Monoclinic HgP4 from first principles

This crystal was derived from CdP4 (P21/c) by replacing Cd by Hg.

r2SCAN: meta-GGA DFT (our DFT code), gave the structure
HSE06: hybrid DFT (Quantum ESPRESSO), at the r2SCAN geometry
PBEsol: plane-wave DFT (our DFT code), relaxed for itself
revTPSS: meta-GGA DFT (VASP), at the r2SCAN geometry

Computing times, on virtual CPUs of a shared Intel Xeon (Granite Rapids) server
Method | k-points | One run
r2SCAN (our DFT code) | 5×5×4 | 1.8 min on 1 CPU
r2SCAN (VASP) | 5×5×4 | not given
PBEsol (our DFT code) | 5×5×4 | 66 s on 1 CPU
revTPSS (VASP) | 5×5×4 | not given
HSE06 (Quantum ESPRESSO) | 3×3×2 | not given
One run is the wall time to compute the 10-atom cell from scratch, at fixed geometry with those k-points, plus any analysis of its bands, orbitals and charges, which differs between methods.

Spin-orbit coupling is left out of the properties listed below, though the crystal holds Hg. The formation energy's elemental references include orthorhombic P.

The crystal is monoclinic (P21/c). Its primitive cell in extended XYZ format, in Å:
10
Lattice="5.4962 0 -0.3506 0 5.2566 0 -1.7634 0 7.6327" pbc="T T T"
P 1.709 2.179 6.714
P 1.142 4.807 4.385
P 2.66 3.789 5.575
P 0.191 1.16 5.524
P 1.073 1.468 1.707
P 3.542 4.096 1.759
P 2.591 0.449 2.898
P 2.024 3.078 0.568
Hg -0.882 2.628 3.816
Hg 0 0 0

Property | Method and value
Band gap (eV) | r2SCAN gives 0.83, HSE06 gives 1.25, PBEsol gives 0.43, revTPSS gives 0.72
Formation energy (eV/atom) | r2SCAN gives 0.014, PBEsol gives 0.028
Volume per atom (Å³) | r2SCAN gives 21.73, PBEsol gives 20.83
Bulk modulus (GPa) | r2SCAN gives 44, PBEsol gives 47
Harmonic-mean electron mass (m_e) | r2SCAN gives 0.336
Harmonic-mean hole mass (m_e) | r2SCAN gives 0.31, PBEsol gives 0.24

In r2SCAN the gap is indirect; the valence edge is mainly P p; the conduction edge is mainly P p and P s. The machine-learned potential SevenNet-l3i5 has no result, as it relaxes the crystal to another structure.

At 0 K, PBEsol finds a vibration that is very soft or unstable.